Computed properties of Y2Rh6BC (Fm-3m)

Y2Rh6BC was built from SmRh3C (Pm-3m) by replacing 50% of the C by B in an ordered pattern, then replacing Sm by Y.

Structure relaxed by PBEsol in our DFT code. Relaxed separately: the hybrid HSE06 (our DFT code), the machine-learned potential MACE-MPA-0 and the hybrid HISS (our DFT code).

Computing times, on virtual CPUs of a shared AMD EPYC server
Method | k-points | One run
PBEsol (our DFT code) | 8×8×8 | 25 s on 1 CPU
r2SCAN (our DFT code) | 8×8×8 | 22 s on 1 CPU
MS1 (VASP) | 8×8×8 | not given
HSE06 (our DFT code) | 8×8×8 | 2.4 min on 12 CPUs
HISS (our DFT code) | 8×8×8 | 3.1 min on 12 CPUs
MACE-MPA-0 | n/a | 1.1 s on 1 CPU
PBEsol+DMFT (w2dynamics) | 10×10×10 | not given
One run is the wall time to compute the 10-atom cell from scratch, at fixed geometry with those k-points, plus any analysis of its bands, orbitals and charges, which differs between methods. DMFT's k-points and times are for primitive cells, which can have fewer atoms, and one run covers its bands and all the iterations of its loop.

The formation energy's elemental references include diamond-cubic C. HSE06 tends to make a metal's bands too wide and its moments too large, so a GGA is often nearer to measurement. HISS tends to make a metal's bands too wide and its moments too large, so a GGA is often nearer to measurement. HISS is a doubly range-separated hybrid on PBE, with exact exchange only at middle range. The density of states is a broadened average over interpolated bands, and can be 20% or more from the value at the Fermi level itself.

data_Y2Rh6BC
_symmetry_space_group_name_H-M 'Fm-3m'
_symmetry_Int_Tables_number 225
_cell_length_a 8.272
_cell_length_b 8.272
_cell_length_c 8.272
_cell_angle_alpha 90
_cell_angle_beta 90
_cell_angle_gamma 90
loop_
_atom_site_label
_atom_site_fract_x
_atom_site_fract_y
_atom_site_fract_z
B1 0 0 0.5
C1 0 0 0
Rh1 0 0 0.2469
Y1 0.25 0.25 0.25

At 0 K, PBEsol finds no imaginary vibration at the zone centre.

Property | Method and value
Formation energy (eV/atom) | PBEsol gives −0.669, HSE06 gives −0.876, MACE-MPA-0 gives −0.678
Volume per atom (Å³) | PBEsol gives 14.15, HSE06 gives 14.23, MACE-MPA-0 gives 14.68, HISS gives 14.11
Bulk modulus (GPa) | PBEsol gives 211, MACE-MPA-0 gives 179
Density of states at E_F (states/eV per atom) | PBEsol gives 0.56, HSE06 gives 0.38, HISS gives 0.34
Shear modulus (GPa) | PBEsol gives 89, MACE-MPA-0 gives 75
Debye temperature from elasticity (K) | PBEsol gives 420, MACE-MPA-0 gives 388
Highest phonon at Γ (cm⁻¹) | PBEsol gives 650, MACE-MPA-0 gives 517

It has no band gap in PBEsol, and the states at the Fermi level are mainly Rh d. It has none in HSE06 or HISS either. Dynamical mean-field theory (PBEsol+DMFT in w2dynamics; U = 4.5 eV and J = 0.67 eV on Rh d) describes the paramagnet at 600 K. Such results depend on U and J. The paramagnet is a Fermi liquid. It has a mass enhancement of 1.2 and no large unscreened d moment.

A sample of this composition has been made, with a cell that fits Pm-3m (Shishido et al., 1999).